Relaxed structures: Ba2MgSeO6

One point defect at a time was put into Ba2MgSeO6: O vacancy; Mg vacancy; H interstitial. The perfect cell has 40 atoms. Its lattice was held, and the atoms relaxed.

Ba2MgSeO6 (Fm-3m), relaxed in r2SCAN+D3(BJ):
{"group": "Fm-3m", "cell": {"a": 7.937}, "sites": [["Ba", "8c", 0.25, 0.25, 0.25], ["Mg", "4a", 0, 0, 0], ["O", "24e", 0, 0, 0.2697], ["Se", "4b", 0, 0, 0.5]]}

A neutral O vacancy in Ba2MgSeO6 (Fm-3m), 40-atom cell, relaxed in r2SCAN:
{"group": "P4mm", "cell": {"a": 7.968, "c": 7.968}, "sites": [["Ba", "4d", 0.2479, 0.2479, 0.7467], ["Ba", "4d", 0.2487, 0.2487, 0.2531], ["Mg", "1a", 0, 0, 0.0003], ["Mg", "1b", 0.5, 0.5, 0.033], ["Mg", "2c", 0, 0.5, 0.4992], ["O", "1a", 0, 0, 0.2671], ["O", "1a", 0, 0, 0.7321], ["O", "1b", 0.5, 0.5, 0.2811], ["O", "2c", 0, 0.5, 0.2226], ["O", "2c", 0, 0.5, 0.7721], ["O", "4e", 0, 0.2273, 0.4996], ["O", "4e", 0, 0.2705, 0.9979], ["O", "4f", 0.2369, 0.5, 0.9955], ["O", "4f", 0.2527, 0.5, 0.4999], ["Se", "1a", 0, 0, 0.4985], ["Se", "1b", 0.5, 0.5, 0.5026], ["Se", "2c", 0, 0.5, 0.9976]]}

A neutral O vacancy in Ba2MgSeO6 (Fm-3m), 40-atom cell, relaxed in PBEsol:
{"group": "P4mm", "cell": {"a": 7.93, "c": 7.93}, "sites": [["Ba", "4d", 0.2471, 0.2471, 0.7469], ["Ba", "4d", 0.2491, 0.2491, 0.2533], ["Mg", "1a", 0, 0, 0.0009], ["Mg", "1b", 0.5, 0.5, 0.0306], ["Mg", "2c", 0, 0.5, 0.4993], ["O", "1a", 0, 0, 0.2658], ["O", "1a", 0, 0, 0.7332], ["O", "1b", 0.5, 0.5, 0.2791], ["O", "2c", 0, 0.5, 0.2244], ["O", "2c", 0, 0.5, 0.7703], ["O", "4e", 0, 0.2288, 0.4992], ["O", "4e", 0, 0.2691, 0.9982], ["O", "4f", 0.2377, 0.5, 0.9947], ["O", "4f", 0.2528, 0.5, 0.5014], ["Se", "1a", 0, 0, 0.4979], ["Se", "1b", 0.5, 0.5, 0.5032], ["Se", "2c", 0, 0.5, 0.9974]]}

A neutral O vacancy in Ba2MgSeO6 (Fm-3m), 40-atom cell, relaxed in r2SCAN+D3(BJ):
{"group": "P4mm", "cell": {"a": 7.937, "c": 7.937}, "sites": [["Ba", "4d", 0.2482, 0.2482, 0.7467], ["Ba", "4d", 0.2489, 0.2489, 0.2531], ["Mg", "1a", 0, 0, 0.0002], ["Mg", "1b", 0.5, 0.5, 0.0326], ["Mg", "2c", 0, 0.5, 0.4991], ["O", "1a", 0, 0, 0.2668], ["O", "1a", 0, 0, 0.7324], ["O", "1b", 0.5, 0.5, 0.2811], ["O", "2c", 0, 0.5, 0.2232], ["O", "2c", 0, 0.5, 0.7715], ["O", "4e", 0, 0.2278, 0.4996], ["O", "4e", 0, 0.2702, 0.998], ["O", "4f", 0.2372, 0.5, 0.9955], ["O", "4f", 0.2528, 0.5, 0.4999], ["Se", "1a", 0, 0, 0.4985], ["Se", "1b", 0.5, 0.5, 0.5036], ["Se", "2c", 0, 0.5, 0.9976]]}

A neutral Mg vacancy in Ba2MgSeO6 (Fm-3m), 40-atom cell, spin-polarized, relaxed in r2SCAN:
{"group": "Pm-3m", "cell": {"a": 7.968}, "sites": [["Ba", "8g", 0.2457, 0.2457, 0.2457], ["Mg", "3c", 0, 0.5, 0.5], ["O", "6e", 0, 0, 0.2826], ["O", "6f", 0.2713, 0.5, 0.5], ["O", "12h", 0, 0.2334, 0.5], ["Se", "1b", 0.5, 0.5, 0.5], ["Se", "3d", 0, 0, 0.5]]}

A neutral Mg vacancy in Ba2MgSeO6 (Fm-3m), 40-atom cell, spin-polarized, relaxed in PBEsol (doubtful):
{"group": "Pm-3m", "cell": {"a": 7.93}, "sites": [["Ba", "8g", 0.2455, 0.2455, 0.2455], ["Mg", "3c", 0, 0.5, 0.5], ["O", "6e", 0, 0, 0.2803], ["O", "6f", 0.27, 0.5, 0.5], ["O", "12h", 0, 0.2345, 0.5], ["Se", "1b", 0.5, 0.5, 0.5], ["Se", "3d", 0, 0, 0.5]]}

A neutral Mg vacancy in Ba2MgSeO6 (Fm-3m), 40-atom cell, spin-polarized, relaxed in r2SCAN+D3(BJ):
{"group": "Pm-3m", "cell": {"a": 7.937}, "sites": [["Ba", "8g", 0.2459, 0.2459, 0.2459], ["Mg", "3c", 0, 0.5, 0.5], ["O", "6e", 0, 0, 0.2817], ["O", "6f", 0.2707, 0.5, 0.5], ["O", "12h", 0, 0.2337, 0.5], ["Se", "1b", 0.5, 0.5, 0.5], ["Se", "3d", 0, 0, 0.5]]}

A neutral H interstitial in Ba2MgSeO6 (Fm-3m), 40-atom cell, spin-polarized, relaxed in r2SCAN:
41
Lattice="0 -7.9681 0 -7.9681 0 0 0 0 -7.9681" pbc="T T T"
Mg -4.089 -4.001 -7.958
O -5.815 -0.017 -7.96
Se -3.998 -0.017 -7.951
O -4.002 -6.178 -7.946
O -6.041 -4.001 -7.949
O -4.002 -1.824 -7.946
O -2.158 -0.017 -7.939
H -1.783 -4.001 -7.118
O -0.077 -4.001 -6.06
O -3.999 -0.017 -6.1
Ba -1.998 -6.074 -5.92
Ba -5.981 -6.014 -5.939
Ba -5.981 -1.988 -5.939
Ba -1.998 -1.928 -5.92
O -3.958 -4.001 -5.792
O -7.967 -0.017 -5.788
O -0.001 -6.168 -3.963
O -3.971 -5.845 -3.972
O -5.803 -4.001 -3.996
Se -3.976 -4.001 -3.976
O -2.153 -4.001 -3.954
Mg 0 -4.001 -3.998
O -3.971 -2.157 -3.972
O -0.001 -1.834 -3.963
Se -7.967 -0.017 -3.956
O -6.124 -0.017 -3.969
Mg -3.976 -0.017 -3.952
O -1.841 -0.017 -3.956
O -4 -4.001 -2.154
O -7.966 -0.017 -2.147
Ba -5.948 -6.028 -2.022
Ba -1.986 -5.988 -1.954
Ba -5.948 -1.974 -2.022
Ba -1.986 -2.014 -1.954
O -7.869 -4.001 -1.909
O -3.968 -0.017 -1.826
Se -7.76 -4.001 -0.069
O -7.897 -5.905 -0.023
O -2.172 -4.001 -0.024
O -7.897 -2.097 -0.023
Mg -7.934 -0.017 -0.007

A neutral H interstitial in Ba2MgSeO6 (Fm-3m), 40-atom cell, spin-polarized, relaxed in PBEsol:
41
Lattice="0 -7.9303 0 -7.9303 0 0 0 0 -7.9303" pbc="T T T"
O -3.976 -6.131 -7.91
O -6.005 -3.982 -7.902
Mg -4.044 -3.982 -7.926
O -3.976 -1.834 -7.91
O -5.8 -0.017 -7.927
Se -3.977 -0.017 -7.918
O -2.132 -0.017 -7.902
H -1.744 -3.982 -7.017
O -0.121 -3.982 -6.057
O -3.987 -0.017 -6.061
Ba -1.997 -6.061 -5.885
Ba -5.949 -5.985 -5.919
Ba -5.949 -1.979 -5.919
Ba -1.997 -1.903 -5.885
O -3.928 -3.982 -5.785
O -7.927 -0.017 -5.78
O 0.001 -6.122 -3.95
O -3.955 -5.829 -3.955
O -5.79 -3.982 -3.985
Se -3.955 -3.982 -3.96
Mg -0.005 -3.982 -3.984
O -3.955 -2.136 -3.955
O 0.001 -1.843 -3.95
O -6.08 -0.017 -3.952
O -2.129 -3.982 -3.937
Se -7.924 -0.017 -3.94
Mg -3.968 -0.017 -3.931
O -1.847 -0.017 -3.935
O -3.978 -3.982 -2.128
O -7.926 -0.017 -2.123
Ba -5.924 -5.992 -2.009
Ba -1.975 -5.965 -1.952
Ba -5.924 -1.972 -2.009
Ba -1.975 -1.999 -1.952
O -7.856 -3.982 -1.906
O -3.949 -0.017 -1.83
Se -7.746 -3.982 -0.064
O -7.878 -5.871 -0.022
O -2.093 -3.982 -0.002
O -7.878 -2.094 -0.022
Mg -7.906 -0.017 -0.004

A neutral H interstitial in Ba2MgSeO6 (Fm-3m), 40-atom cell, spin-polarized, relaxed in r2SCAN+D3(BJ):
41
Lattice="0 -7.9369 0 -7.9369 0 0 0 0 -7.9369" pbc="T T T"
O -3.985 -6.149 -7.915
O -6.018 -3.985 -7.918
Mg -4.072 -3.985 -7.929
O -3.985 -1.822 -7.915
O -5.794 -0.017 -7.929
Se -3.981 -0.017 -7.921
O -2.146 -0.017 -7.909
H -1.782 -3.985 -7.079
O -3.983 -0.017 -6.074
O -0.076 -3.985 -6.035
Ba -1.99 -6.051 -5.898
Ba -5.957 -5.989 -5.917
Ba -5.957 -1.981 -5.917
Ba -1.99 -1.92 -5.898
O -3.941 -3.985 -5.775
O -7.935 -0.017 -5.769
O -3.955 -5.825 -3.957
O -5.783 -3.985 -3.98
Se -3.96 -3.985 -3.961
Mg 0 -3.985 -3.981
O -3.955 -2.146 -3.957
O -6.096 -0.017 -3.954
O -0.001 -6.14 -3.948
O -2.141 -3.985 -3.941
O -0.001 -1.831 -3.948
Se -7.935 -0.017 -3.941
Mg -3.962 -0.017 -3.937
O -1.836 -0.017 -3.94
O -3.983 -3.985 -2.142
O -7.934 -0.017 -2.135
Ba -5.926 -6.003 -2.012
Ba -5.926 -1.968 -2.012
Ba -1.977 -5.965 -1.947
O -7.843 -3.985 -1.905
Ba -1.977 -2.006 -1.947
O -3.952 -0.017 -1.822
Se -7.736 -3.985 -0.066
O -7.87 -5.885 -0.021
O -2.158 -3.985 -0.022
O -7.87 -2.086 -0.021
Mg -7.905 -0.017 -0.006
